Relaxed structures: MoIr3

The amount of Zr in MoIr3 was varied, by putting it in place of one Ir atom in cells of 24, 16 and 8 atoms. In each cell the atoms and the lattice relaxed.

Zr substituting for Ir in MoIr3 (P63/mmc), 5.56% Zr, relaxed in r2SCAN:
24
Lattice="5.5243 0 4.4213 -2.762 4.7989 4.4212 -2.762 -4.7989 4.4212" pbc="T T T"
Ir -0.028 -1.587 3.334
Ir -1.355 0.803 3.327
Ir 1.361 0.808 3.314
Mo 0.001 -3.241 5.448
Ir -2.762 -3.197 5.526
Ir -1.403 -0.808 5.511
Ir 1.402 -0.807 5.501
Ir 4.157 -0.789 5.511
Mo -2.762 1.595 5.526
Ir 0.011 1.59 5.527
Ir -1.395 4.01 5.542
Mo 2.761 1.558 5.606
Ir 1.401 -3.991 7.739
Zr 0 -1.576 7.737
Mo 2.802 -1.615 7.721
Ir -4.169 0.803 7.726
Ir -1.401 0.835 7.723
Mo 0 3.204 7.737
Ir 2.79 3.212 7.719
Mo -2.801 -1.615 7.754
Ir 1.401 0.835 7.751
Ir -0.011 1.59 9.947
Ir -1.401 -0.807 9.974
Ir 1.403 -0.808 9.963

Zr substituting for Ir in MoIr3 (P63/mmc), 5.56% Zr, relaxed in PBEsol:
24
Lattice="5.4992 0 4.4009 -2.7497 4.7778 4.4011 -2.7497 -4.7778 4.4011" pbc="T T T"
Ir -0.024 -1.582 3.317
Ir -1.352 0.801 3.309
Ir 1.356 0.8 3.298
Mo 0 -3.222 5.434
Ir -2.75 -3.182 5.501
Ir -1.395 -0.802 5.485
Ir 1.393 -0.803 5.477
Ir 4.138 -0.788 5.489
Mo -2.75 1.59 5.501
Ir 0.009 1.582 5.503
Ir -1.388 3.99 5.514
Mo 2.749 1.556 5.568
Ir 1.394 -3.978 7.704
Mo -2.783 -1.605 7.717
Zr 0 -1.573 7.702
Mo 2.783 -1.605 7.687
Ir -4.148 0.801 7.694
Ir -1.394 0.829 7.69
Ir 1.394 0.829 7.714
Mo 0 3.188 7.702
Ir 2.774 3.196 7.686
Ir -1.394 -0.803 9.927
Ir 1.395 -0.802 9.918
Ir -0.009 1.582 9.901

Zr substituting for Ir in MoIr3 (P63/mmc), 5.56% Zr, relaxed in HSE06:
24
Lattice="5.4944 0 4.3977 -2.7463 4.7745 4.3966 -2.7463 -4.7745 4.3966" pbc="T T T"
Ir -0.031 -1.581 3.322
Ir -1.344 0.8 3.313
Ir 1.353 0.803 3.3
Mo 0.002 -3.229 5.412
Ir -2.746 -3.181 5.496
Ir -1.396 -0.806 5.483
Ir 1.397 -0.804 5.474
Ir 4.136 -0.782 5.479
Mo -2.746 1.584 5.496
Ir 0.014 1.586 5.493
Ir -1.388 3.993 5.514
Mo 2.746 1.545 5.581
Ir 1.395 -3.971 7.693
Mo -2.784 -1.608 7.711
Zr 0.001 -1.565 7.695
Mo 2.786 -1.608 7.679
Ir -4.148 0.8 7.678
Ir -1.395 0.832 7.681
Ir 1.397 0.832 7.708
Mo 0.001 3.191 7.695
Ir 2.78 3.194 7.671
Ir -1.395 -0.804 9.916
Ir 1.398 -0.806 9.906
Ir -0.012 1.586 9.896

Zr substituting for Ir in MoIr3 (P63/mmc), 8.33% Zr, relaxed in r2SCAN:
16
Lattice="5.5332 0 0 -2.7666 4.8036 0 0 0 8.8889" pbc="T T T"
Mo 2.767 1.552 1.031
Ir 0 1.591 1.138
Ir -1.365 3.994 1.064
Ir 1.365 3.994 1.064
Ir 1.381 0.837 3.333
Ir 4.153 0.837 3.333
Mo 0 3.205 3.333
Zr 2.767 3.253 3.333
Ir 0 1.591 5.528
Mo 2.767 1.552 5.636
Ir -1.365 3.994 5.603
Ir 1.365 3.994 5.603
Ir 1.352 0.826 7.778
Ir 4.181 0.826 7.778
Mo 0 3.177 7.778
Ir 2.767 3.206 7.778

Zr substituting for Ir in MoIr3 (P63/mmc), 8.33% Zr, relaxed in PBEsol:
16
Lattice="5.5092 0 0 -2.7546 4.7814 0 0 0 8.8444" pbc="T T T"
Mo 2.755 1.551 1.033
Ir 0 1.584 1.131
Ir -1.361 3.976 1.061
Ir 1.361 3.976 1.061
Ir 1.375 0.828 3.317
Ir 4.135 0.828 3.317
Mo 0 3.191 3.317
Zr 2.755 3.231 3.317
Ir 0 1.584 5.502
Mo 2.755 1.551 5.6
Ir -1.361 3.976 5.573
Ir 1.361 3.976 5.573
Ir 1.349 0.82 7.739
Ir 4.16 0.82 7.739
Mo 0 3.166 7.739
Ir 2.755 3.19 7.739

Zr substituting for Ir in MoIr3 (P63/mmc), 8.33% Zr, relaxed in HSE06:
16
Lattice="5.4982 0 0 -2.7491 4.7818 0 0 0 8.8443" pbc="T T T"
Mo 2.749 1.542 1.028
Ir 0 1.587 1.133
Ir -1.356 3.976 1.054
Ir 1.356 3.976 1.054
Ir 1.368 0.829 3.317
Ir 4.13 0.829 3.317
Mo 0 3.192 3.317
Zr 2.749 3.241 3.317
Ir 0 1.587 5.5
Mo 2.749 1.542 5.605
Ir -1.356 3.976 5.579
Ir 1.356 3.976 5.579
Ir 1.345 0.828 7.739
Ir 4.153 0.828 7.739
Mo 0 3.159 7.739
Ir 2.749 3.187 7.739

Zr substituting for Ir in MoIr3 (P63/mmc), 16.7% Zr, relaxed in r2SCAN:
8
Lattice="0 0 4.489 5.5872 0 0 2.7936 4.8487 0" pbc="T T T"
Mo 2.794 1.492 1.122
Ir 5.587 1.605 1.122
Ir 4.246 4.025 1.122
Ir 6.928 4.025 1.122
Ir 1.381 0.872 3.367
Ir 4.206 0.872 3.367
Mo 5.587 3.21 3.367
Zr 2.794 3.293 3.367

Zr substituting for Ir in MoIr3 (P63/mmc), 16.7% Zr, relaxed in PBEsol:
8
Lattice="0 0 4.4658 5.5579 0 0 2.7789 4.8189 0" pbc="T T T"
Mo 2.779 1.503 1.116
Ir 5.558 1.593 1.116
Ir 4.218 4 1.116
Ir 6.898 4 1.116
Ir 1.377 0.86 3.349
Ir 4.181 0.86 3.349
Mo 5.558 3.195 3.349
Zr 2.779 3.266 3.349

Zr substituting for Ir in MoIr3 (P63/mmc), 16.7% Zr, relaxed in HSE06:
8
Lattice="0 0 4.4628 5.5571 0 0 2.7786 4.8321 0" pbc="T T T"
Mo 2.779 1.471 1.116
Ir 5.557 1.611 1.116
Ir 4.227 4.015 1.116
Ir 6.888 4.015 1.116
Ir 1.366 0.869 3.347
Ir 4.191 0.869 3.347
Mo 5.557 3.205 3.347
Zr 2.779 3.274 3.347
